Relaxed structures: AgF

Biaxial strain was applied to AgF in the (001) plane. Positive strain is tensile. The atoms and the rest of the lattice relaxed, so that the only stress is the imposed one.

AgF (Pm-3m), -2% biaxial strain in the (001) plane, relaxed in PBEsol (VASP):
{"group": "P4/mmm", "cell": {"a": 2.894, "c": 3.034}, "sites": [["Ag", "1a", 0, 0, 0], ["F", "1d", 0.5, 0.5, 0.5]]}

AgF (Pm-3m), -1% biaxial strain in the (001) plane, relaxed in PBEsol (VASP):
{"group": "P4/mmm", "cell": {"a": 2.923, "c": 2.991}, "sites": [["Ag", "1a", 0, 0, 0], ["F", "1d", 0.5, 0.5, 0.5]]}

AgF (Pm-3m), +1% biaxial strain in the (001) plane, relaxed in PBEsol (VASP):
{"group": "P4/mmm", "cell": {"a": 2.982, "c": 2.917}, "sites": [["Ag", "1a", 0, 0, 0], ["F", "1d", 0.5, 0.5, 0.5]]}

AgF (Pm-3m), +2% biaxial strain in the (001) plane, relaxed in PBEsol (VASP):
{"group": "P4/mmm", "cell": {"a": 3.012, "c": 2.886}, "sites": [["Ag", "1a", 0, 0, 0], ["F", "1d", 0.5, 0.5, 0.5]]}

AgF (Pm-3m), +2% biaxial strain in the (001) plane, other dimensions held, relaxed in PBEsol (VASP):
{"group": "P4/mmm", "cell": {"a": 3.012, "c": 2.953}, "sites": [["Ag", "1a", 0, 0, 0], ["F", "1d", 0.5, 0.5, 0.5]]}
